Relaxed structures: GaAl4P2As3

A uniaxial stress strained GaAl4P2As3 along [110]. Positive strain is tensile. Indices refer to the conventional cell of the ordered crystal (I-4m2). The atoms and the rest of the lattice relaxed, so that the only stress is the imposed one.

GaAl4P2As3 (I-4m2), relaxed in r2SCAN (our DFT code):
{"group": "I-4m2", "cell": {"a": 3.954, "c": 27.967}, "sites": [["Al", "4e", 0, 0, 0.0958], ["Al", "4e", 0, 0, 0.3015], ["As", "2d", 0, 0.5, 0.75], ["As", "4f", 0, 0.5, 0.1471], ["Ga", "2b", 0, 0, 0.5], ["P", "4f", 0, 0.5, 0.548]]}

GaAl4P2As3 (I-4m2), relaxed in rev-vdW-DF2 (VASP):
{"group": "I-4m2", "cell": {"a": 3.974, "c": 28.1}, "sites": [["Al", "4e", 0, 0, 0.0955], ["Al", "4e", 0, 0, 0.3016], ["As", "2d", 0, 0.5, 0.75], ["As", "4f", 0, 0.5, 0.1469], ["Ga", "2b", 0, 0, 0.5], ["P", "4f", 0, 0.5, 0.548]]}

GaAl4P2As3 (I-4m2), relaxed in LAK (VASP):
{"group": "I-4m2", "cell": {"a": 3.988, "c": 28.213}, "sites": [["Al", "4e", 0, 0, 0.0958], ["Al", "4e", 0, 0, 0.3015], ["As", "2d", 0, 0.5, 0.75], ["As", "4f", 0, 0.5, 0.1471], ["Ga", "2b", 0, 0, 0.5], ["P", "4f", 0, 0.5, 0.5484]]}

GaAl4P2As3 (I-4m2), relaxed in LDA (CP2K):
{"group": "I-4m2", "cell": {"a": 3.921, "c": 27.724}, "sites": [["Al", "4e", 0, 0, 0.0956], ["Al", "4e", 0, 0, 0.3015], ["As", "2d", 0, 0.5, 0.75], ["As", "4f", 0, 0.5, 0.147], ["Ga", "2b", 0, 0, 0.5], ["P", "4f", 0, 0.5, 0.5479]]}

GaAl4P2As3 (I-4m2), -1.5% uniaxial strain along [110], relaxed in r2SCAN (our DFT code):
{"group": "F222", "cell": {"a": 5.509, "b": 5.62, "c": 28.103}, "sites": [["Al", "8g", 0, 0, 0.0958], ["Al", "8g", 0, 0, 0.3015], ["As", "4d", 0.25, 0.25, 0.75], ["As", "8h", 0.25, 0.25, 0.1471], ["Ga", "4b", 0, 0, 0.5], ["P", "8h", 0.25, 0.25, 0.548]]}

GaAl4P2As3 (I-4m2), -1.5% uniaxial strain along [110], relaxed in PBEsol (our DFT code):
{"group": "F222", "cell": {"a": 5.502, "b": 5.615, "c": 28.077}, "sites": [["Al", "8g", 0, 0, 0.0955], ["Al", "8g", 0, 0, 0.3015], ["As", "4d", 0.25, 0.25, 0.75], ["As", "8h", 0.25, 0.25, 0.147], ["Ga", "4b", 0, 0, 0.5], ["P", "8h", 0.25, 0.25, 0.5478]]}

GaAl4P2As3 (I-4m2), -1.5% uniaxial strain along [110], relaxed in rev-vdW-DF2 (VASP):
{"group": "F222", "cell": {"a": 5.535, "b": 5.648, "c": 28.239}, "sites": [["Al", "8g", 0, 0, 0.0955], ["Al", "8g", 0, 0, 0.3016], ["As", "4d", 0.25, 0.25, 0.75], ["As", "8h", 0.25, 0.25, 0.1469], ["Ga", "4b", 0, 0, 0.5], ["P", "8h", 0.25, 0.25, 0.548]]}

GaAl4P2As3 (I-4m2), -1.5% uniaxial strain along [110], relaxed in LAK (VASP):
{"group": "F222", "cell": {"a": 5.558, "b": 5.665, "c": 28.34}, "sites": [["Al", "8g", 0, 0, 0.0958], ["Al", "8g", 0, 0, 0.3015], ["As", "4d", 0.25, 0.25, 0.75], ["As", "8h", 0.25, 0.25, 0.1471], ["Ga", "4b", 0, 0, 0.5], ["P", "8h", 0.25, 0.25, 0.5484]]}

GaAl4P2As3 (I-4m2), -1.5% uniaxial strain along [110], relaxed in LDA (CP2K):
{"group": "F222", "cell": {"a": 5.461, "b": 5.573, "c": 27.86}, "sites": [["Al", "8g", 0, 0, 0.0956], ["Al", "8g", 0, 0, 0.3015], ["As", "4d", 0.25, 0.25, 0.75], ["As", "8h", 0.25, 0.25, 0.147], ["Ga", "4b", 0, 0, 0.5], ["P", "8h", 0.25, 0.25, 0.5479]]}

GaAl4P2As3 (I-4m2), -0.75% uniaxial strain along [110], relaxed in r2SCAN (our DFT code):
{"group": "F222", "cell": {"a": 5.55, "b": 5.606, "c": 28.034}, "sites": [["Al", "8g", 0, 0, 0.0958], ["Al", "8g", 0, 0, 0.3015], ["As", "4d", 0.25, 0.25, 0.75], ["As", "8h", 0.25, 0.25, 0.1471], ["Ga", "4b", 0, 0, 0.5], ["P", "8h", 0.25, 0.25, 0.548]]}

GaAl4P2As3 (I-4m2), -0.75% uniaxial strain along [110], relaxed in PBEsol (our DFT code):
{"group": "F222", "cell": {"a": 5.544, "b": 5.6, "c": 28.006}, "sites": [["Al", "8g", 0, 0, 0.0955], ["Al", "8g", 0, 0, 0.3016], ["As", "4d", 0.25, 0.25, 0.75], ["As", "8h", 0.25, 0.25, 0.147], ["Ga", "4b", 0, 0, 0.5], ["P", "8h", 0.25, 0.25, 0.5478]]}

GaAl4P2As3 (I-4m2), -0.75% uniaxial strain along [110], relaxed in rev-vdW-DF2 (VASP):
{"group": "F222", "cell": {"a": 5.578, "b": 5.634, "c": 28.168}, "sites": [["Al", "8g", 0, 0, 0.0955], ["Al", "8g", 0, 0, 0.3016], ["As", "4d", 0.25, 0.25, 0.75], ["As", "8h", 0.25, 0.25, 0.1469], ["Ga", "4b", 0, 0, 0.5], ["P", "8h", 0.25, 0.25, 0.548]]}

GaAl4P2As3 (I-4m2), -0.75% uniaxial strain along [110], relaxed in LAK (VASP):
{"group": "F222", "cell": {"a": 5.6, "b": 5.652, "c": 28.275}, "sites": [["Al", "8g", 0, 0, 0.0958], ["Al", "8g", 0, 0, 0.3015], ["As", "4d", 0.25, 0.25, 0.75], ["As", "8h", 0.25, 0.25, 0.1471], ["Ga", "4b", 0, 0, 0.5], ["P", "8h", 0.25, 0.25, 0.5484]]}

GaAl4P2As3 (I-4m2), -0.75% uniaxial strain along [110], relaxed in LDA (CP2K):
{"group": "F222", "cell": {"a": 5.503, "b": 5.558, "c": 27.791}, "sites": [["Al", "8g", 0, 0, 0.0956], ["Al", "8g", 0, 0, 0.3015], ["As", "4d", 0.25, 0.25, 0.75], ["As", "8h", 0.25, 0.25, 0.147], ["Ga", "4b", 0, 0, 0.5], ["P", "8h", 0.25, 0.25, 0.5479]]}

GaAl4P2As3 (I-4m2), +0.75% uniaxial strain along [110], relaxed in r2SCAN (our DFT code):
{"group": "F222", "cell": {"a": 5.579, "b": 5.634, "c": 27.902}, "sites": [["Al", "8g", 0, 0, 0.0958], ["Al", "8g", 0, 0, 0.3015], ["As", "4c", 0.25, 0.25, 0.25], ["As", "8h", 0.25, 0.25, 0.6471], ["Ga", "4b", 0, 0, 0.5], ["P", "8h", 0.25, 0.25, 0.048]]}

GaAl4P2As3 (I-4m2), +0.75% uniaxial strain along [110], relaxed in PBEsol (our DFT code):
{"group": "F222", "cell": {"a": 5.572, "b": 5.628, "c": 27.869}, "sites": [["Al", "8g", 0, 0, 0.0955], ["Al", "8g", 0, 0, 0.3016], ["As", "4c", 0.25, 0.25, 0.25], ["As", "8h", 0.25, 0.25, 0.6469], ["Ga", "4b", 0, 0, 0.5], ["P", "8h", 0.25, 0.25, 0.0478]]}

GaAl4P2As3 (I-4m2), +0.75% uniaxial strain along [110], relaxed in rev-vdW-DF2 (VASP):
{"group": "F222", "cell": {"a": 5.606, "b": 5.662, "c": 28.033}, "sites": [["Al", "8g", 0, 0, 0.0954], ["Al", "8g", 0, 0, 0.3016], ["As", "4c", 0.25, 0.25, 0.25], ["As", "8h", 0.25, 0.25, 0.6469], ["Ga", "4b", 0, 0, 0.5], ["P", "8h", 0.25, 0.25, 0.048]]}

GaAl4P2As3 (I-4m2), +0.75% uniaxial strain along [110], relaxed in LAK (VASP):
{"group": "F222", "cell": {"a": 5.626, "b": 5.685, "c": 28.148}, "sites": [["Al", "8g", 0, 0, 0.0957], ["Al", "8g", 0, 0, 0.3015], ["As", "4c", 0.25, 0.25, 0.25], ["As", "8h", 0.25, 0.25, 0.6471], ["Ga", "4b", 0, 0, 0.5], ["P", "8h", 0.25, 0.25, 0.0484]]}

GaAl4P2As3 (I-4m2), +0.75% uniaxial strain along [110], relaxed in LDA (CP2K):
{"group": "F222", "cell": {"a": 5.531, "b": 5.586, "c": 27.658}, "sites": [["Al", "8g", 0, 0, 0.0956], ["Al", "8g", 0, 0, 0.3015], ["As", "4c", 0.25, 0.25, 0.25], ["As", "8h", 0.25, 0.25, 0.647], ["Ga", "4b", 0, 0, 0.5], ["P", "8h", 0.25, 0.25, 0.0479]]}

GaAl4P2As3 (I-4m2), +1.5% uniaxial strain along [110], relaxed in r2SCAN (our DFT code):
{"group": "F222", "cell": {"a": 5.566, "b": 5.676, "c": 27.838}, "sites": [["Al", "8g", 0, 0, 0.0958], ["Al", "8g", 0, 0, 0.3015], ["As", "4c", 0.25, 0.25, 0.25], ["As", "8h", 0.25, 0.25, 0.6471], ["Ga", "4b", 0, 0, 0.5], ["P", "8h", 0.25, 0.25, 0.048]]}

GaAl4P2As3 (I-4m2), +1.5% uniaxial strain along [110], relaxed in PBEsol (our DFT code):
{"group": "F222", "cell": {"a": 5.558, "b": 5.67, "c": 27.802}, "sites": [["Al", "8g", 0, 0, 0.0955], ["Al", "8g", 0, 0, 0.3016], ["As", "4c", 0.25, 0.25, 0.25], ["As", "8h", 0.25, 0.25, 0.6469], ["Ga", "4b", 0, 0, 0.5], ["P", "8h", 0.25, 0.25, 0.0478]]}

GaAl4P2As3 (I-4m2), +1.5% uniaxial strain along [110], relaxed in rev-vdW-DF2 (VASP):
{"group": "F222", "cell": {"a": 5.593, "b": 5.704, "c": 27.967}, "sites": [["Al", "8g", 0, 0, 0.0954], ["Al", "8g", 0, 0, 0.3016], ["As", "4c", 0.25, 0.25, 0.25], ["As", "8h", 0.25, 0.25, 0.6469], ["Ga", "4b", 0, 0, 0.5], ["P", "8h", 0.25, 0.25, 0.048]]}

GaAl4P2As3 (I-4m2), +1.5% uniaxial strain along [110], relaxed in LAK (VASP):
{"group": "F222", "cell": {"a": 5.614, "b": 5.727, "c": 28.087}, "sites": [["Al", "8g", 0, 0, 0.0957], ["Al", "8g", 0, 0, 0.3015], ["As", "4c", 0.25, 0.25, 0.25], ["As", "8h", 0.25, 0.25, 0.6471], ["Ga", "4b", 0, 0, 0.5], ["P", "8h", 0.25, 0.25, 0.0485]]}

GaAl4P2As3 (I-4m2), +1.5% uniaxial strain along [110], relaxed in LDA (CP2K):
{"group": "F222", "cell": {"a": 5.518, "b": 5.628, "c": 27.594}, "sites": [["Al", "8g", 0, 0, 0.0956], ["Al", "8g", 0, 0, 0.3015], ["As", "4c", 0.25, 0.25, 0.25], ["As", "8h", 0.25, 0.25, 0.647], ["Ga", "4b", 0, 0, 0.5], ["P", "8h", 0.25, 0.25, 0.048]]}

GaAl4P2As3 (I-4m2), +1.5% uniaxial strain along [110], other dimensions held, relaxed in r2SCAN (our DFT code):
{"group": "F222", "cell": {"a": 5.592, "b": 5.676, "c": 27.968}, "sites": [["Al", "8g", 0, 0, 0.0958], ["Al", "8g", 0, 0, 0.3015], ["As", "4c", 0.25, 0.25, 0.25], ["As", "8h", 0.25, 0.25, 0.6471], ["Ga", "4b", 0, 0, 0.5], ["P", "8h", 0.25, 0.25, 0.048]]}

GaAl4P2As3 (I-4m2), +1.5% uniaxial strain along [110], other dimensions held, relaxed in PBEsol (our DFT code):
{"group": "F222", "cell": {"a": 5.586, "b": 5.67, "c": 27.936}, "sites": [["Al", "8g", 0, 0, 0.0955], ["Al", "8g", 0, 0, 0.3016], ["As", "4c", 0.25, 0.25, 0.25], ["As", "8h", 0.25, 0.25, 0.6469], ["Ga", "4b", 0, 0, 0.5], ["P", "8h", 0.25, 0.25, 0.0478]]}

GaAl4P2As3 (I-4m2), +1.5% uniaxial strain along [110], other dimensions held, relaxed in rev-vdW-DF2 (VASP):
{"group": "F222", "cell": {"a": 5.62, "b": 5.704, "c": 28.099}, "sites": [["Al", "8g", 0, 0, 0.0955], ["Al", "8g", 0, 0, 0.3016], ["As", "4c", 0.25, 0.25, 0.25], ["As", "8h", 0.25, 0.25, 0.6469], ["Ga", "4b", 0, 0, 0.5], ["P", "8h", 0.25, 0.25, 0.048]]}

GaAl4P2As3 (I-4m2), +1.5% uniaxial strain along [110], other dimensions held, relaxed in LAK (VASP):
{"group": "F222", "cell": {"a": 5.643, "b": 5.727, "c": 28.228}, "sites": [["Al", "8g", 0, 0, 0.0958], ["Al", "8g", 0, 0, 0.3015], ["As", "4c", 0.25, 0.25, 0.25], ["As", "8h", 0.25, 0.25, 0.6471], ["Ga", "4b", 0, 0, 0.5], ["P", "8h", 0.25, 0.25, 0.0485]]}

GaAl4P2As3 (I-4m2), +1.5% uniaxial strain along [110], other dimensions held, relaxed in LDA (CP2K):
{"group": "F222", "cell": {"a": 5.545, "b": 5.628, "c": 27.724}, "sites": [["Al", "8g", 0, 0, 0.0956], ["Al", "8g", 0, 0, 0.3015], ["As", "4c", 0.25, 0.25, 0.25], ["As", "8h", 0.25, 0.25, 0.647], ["Ga", "4b", 0, 0, 0.5], ["P", "8h", 0.25, 0.25, 0.048]]}
